Relaxed structures: Co2Pt3PdSi3

A uniaxial stress strained Co2Pt3PdSi3 along [100]. Positive strain is tensile. Indices refer to the conventional cell of the ordered crystal (Amm2). The atoms and the rest of the lattice relaxed, so that the only stress is the imposed one.

Co2Pt3PdSi3 (Amm2), +0.75% uniaxial strain along [100], spin-polarized, relaxed in PBEsol (VASP):
{"group": "Amm2", "cell": {"a": 3.508, "b": 11.03, "c": 6.251}, "sites": [["Co", "4e", 0.5, 0.1923, 0.2032], ["Pd", "2a", 0, 0, 0.2578], ["Pt", "2b", 0.5, 0, 0.6022], ["Pt", "4d", 0, 0.1391, 0.8696], ["Si", "2b", 0.5, 0, 0.0011], ["Si", "4d", 0, 0.165, 0.4965]]}

Co2Pt3PdSi3 (Amm2), +1.5% uniaxial strain along [100], spin-polarized, relaxed in PBEsol (VASP):
{"group": "Amm2", "cell": {"a": 3.534, "b": 10.977, "c": 6.246}, "sites": [["Co", "4e", 0.5, 0.1931, 0.2022], ["Pd", "2a", 0, 0, 0.2578], ["Pt", "2b", 0.5, 0, 0.6016], ["Pt", "4d", 0, 0.1386, 0.87], ["Si", "2b", 0.5, 0, 0.0018], ["Si", "4d", 0, 0.1649, 0.4971]]}

Co2Pt3PdSi3 (Amm2), +2.25% uniaxial strain along [100], spin-polarized, relaxed in PBEsol (VASP) (doubtful):
{"group": "Amm2", "cell": {"a": 3.56, "b": 10.919, "c": 6.244}, "sites": [["Co", "4e", 0.5, 0.194, 0.2007], ["Pd", "2a", 0, 0, 0.2579], ["Pt", "2b", 0.5, 0, 0.6011], ["Pt", "4d", 0, 0.1381, 0.8706], ["Si", "2b", 0.5, 0, 0.0025], ["Si", "4d", 0, 0.1648, 0.498]]}

Co2Pt3PdSi3 (Amm2), +2.25% uniaxial strain along [100], other dimensions held, spin-polarized, relaxed in PBEsol (VASP):
{"group": "Amm2", "cell": {"a": 3.56, "b": 11.082, "c": 6.26}, "sites": [["Co", "4e", 0.5, 0.1916, 0.2049], ["Pd", "2a", 0, 0, 0.2569], ["Pt", "2b", 0.5, 0, 0.6019], ["Pt", "4d", 0, 0.1391, 0.8694], ["Si", "2b", 0.5, 0, 0.0003], ["Si", "4d", 0, 0.1648, 0.4961]]}
